Relaxed structures: MgMnP

Films of MgMnP with (100) faces were cut to different thicknesses. Each has the bulk's composition, and bare surfaces. Indices refer to the conventional cell of the ordered crystal (P4/nmm). The in-plane lattice was held at the bulk's, and all atoms relaxed.

MgMnP (P4/nmm), spin-polarized, relaxed in r2SCAN:
{"group": "P4/nmm", "origin": 2, "cell": {"a": 3.711, "c": 6.335}, "sites": [["Mg", "2c", 0.25, 0.25, 0.6582], ["Mn", "2a", 0.25, 0.75, 0], ["P", "2c", 0.25, 0.25, 0.2435]]}

MgMnP (P4/nmm), spin-polarized, relaxed in PBEsol:
{"group": "P4/nmm", "origin": 2, "cell": {"a": 3.725, "c": 6.081}, "sites": [["Mg", "2c", 0.25, 0.25, 0.6603], ["Mn", "2a", 0.25, 0.75, 0], ["P", "2c", 0.25, 0.25, 0.2245]]}

The (100) surface of MgMnP (P4/nmm), 3.7 Å film, spin-polarized, relaxed in r2SCAN:
6
Lattice="3.7111 0 0 0 6.3351 0 0 0 14.8615" pbc="T T F"
Mn 0 6.273 6.264
Mg 1.856 2.234 6.424
P 1.856 4.796 6.632
P 0 1.539 8.23
Mg 0 4.101 8.438
Mn 1.856 0.062 8.598

The (100) surface of MgMnP (P4/nmm), 3.7 Å film, spin-polarized, relaxed in PBEsol:
6
Lattice="3.7246 0 0 0 6.0812 0 0 0 14.8615" pbc="T T F"
Mg 1.862 2.102 6.457
P 1.862 4.708 6.472
Mn 0 5.981 6.626
Mn 1.862 0.1 8.235
P 0 1.373 8.389
Mg 0 3.979 8.405

The (100) surface of MgMnP (P4/nmm), 5.6 Å film, spin-polarized, relaxed in r2SCAN:
9
Lattice="3.7111 0 0 0 6.3351 0 0 0 16.723" pbc="T T F"
Mg 1.856 2.244 6.429
P 1.856 4.794 6.374
Mn 0 6.245 6.363
Mn 1.856 0.04 8.361
P 0 1.597 8.361
Mg 0 4.2 8.361
Mg 1.856 2.244 10.294
P 1.856 4.794 10.349
Mn 0 6.245 10.36

The (100) surface of MgMnP (P4/nmm), 5.6 Å film, spin-polarized, relaxed in PBEsol:
9
Lattice="3.7246 0 0 0 6.0812 0 0 0 16.723" pbc="T T F"
Mg 1.862 2.078 6.363
P 1.862 4.728 6.502
Mn 0 6.03 6.643
Mn 1.862 0.054 8.361
P 0 1.404 8.361
Mg 0 3.975 8.361
Mn 0 6.03 10.08
P 1.862 4.728 10.221
Mg 1.862 2.078 10.36

The (100) surface of MgMnP (P4/nmm), 7.4 Å film, spin-polarized, relaxed in r2SCAN:
12
Lattice="3.7111 0 0 0 6.3351 0 0 0 18.5845" pbc="T T F"
Mg 1.856 2.214 6.381
P 1.856 4.818 6.41
Mn 0 6.216 6.547
P 0 1.565 8.284
Mg 0 4.16 8.342
Mn 1.856 0.009 8.41
Mg 1.856 2.175 10.243
Mn 0 6.326 10.174
P 1.856 4.77 10.3
Mn 1.856 0.119 12.038
P 0 1.517 12.174
Mg 0 4.121 12.204

The (100) surface of MgMnP (P4/nmm), 7.4 Å film, spin-polarized, relaxed in PBEsol:
12
Lattice="3.7246 0 0 0 6.0812 0 0 0 18.5845" pbc="T T F"
Mg 1.862 2.045 6.349
P 1.862 4.679 6.513
Mn 0 6.009 6.641
Mg 0 3.966 8.343
Mn 1.862 0.03 8.355
P 0 1.357 8.408
Mg 1.862 2.115 10.241
P 1.862 4.724 10.177
Mn 0 6.051 10.229
Mn 1.862 0.072 11.943
P 0 1.402 12.071
Mg 0 4.036 12.236

The (100) surface of MgMnP (P4/nmm), 9.3 Å film, spin-polarized, relaxed in r2SCAN:
15
Lattice="3.7111 0 0 0 6.3351 0 0 0 20.446" pbc="T T F"
Mg 1.856 2.233 6.364
P 1.856 4.819 6.38
Mn 0 6.261 6.433
P 0 1.573 8.275
Mg 0 4.172 8.28
Mn 1.856 0.019 8.445
Mg 1.856 2.164 10.223
P 1.856 4.758 10.223
Mn 0 6.331 10.223
Mn 1.856 0.019 12.001
P 0 1.573 12.171
Mg 0 4.172 12.166
Mn 0 6.261 14.013
Mg 1.856 2.233 14.082
P 1.856 4.819 14.065

The (100) surface of MgMnP (P4/nmm), 9.3 Å film, spin-polarized, relaxed in PBEsol:
15
Lattice="3.7246 0 0 0 6.0812 0 0 0 20.446" pbc="T T F"
Mg 1.862 2.064 6.346
P 1.862 4.712 6.507
Mn 0 6.031 6.651
Mg 0 3.993 8.335
Mn 1.862 0.032 8.387
P 0 1.393 8.405
Mg 1.862 2.095 10.223
P 1.862 4.741 10.223
Mn 0 6.062 10.223
P 0 1.393 12.041
Mn 1.862 0.032 12.059
Mg 0 3.993 12.111
Mn 0 6.031 13.795
P 1.862 4.712 13.939
Mg 1.862 2.064 14.1
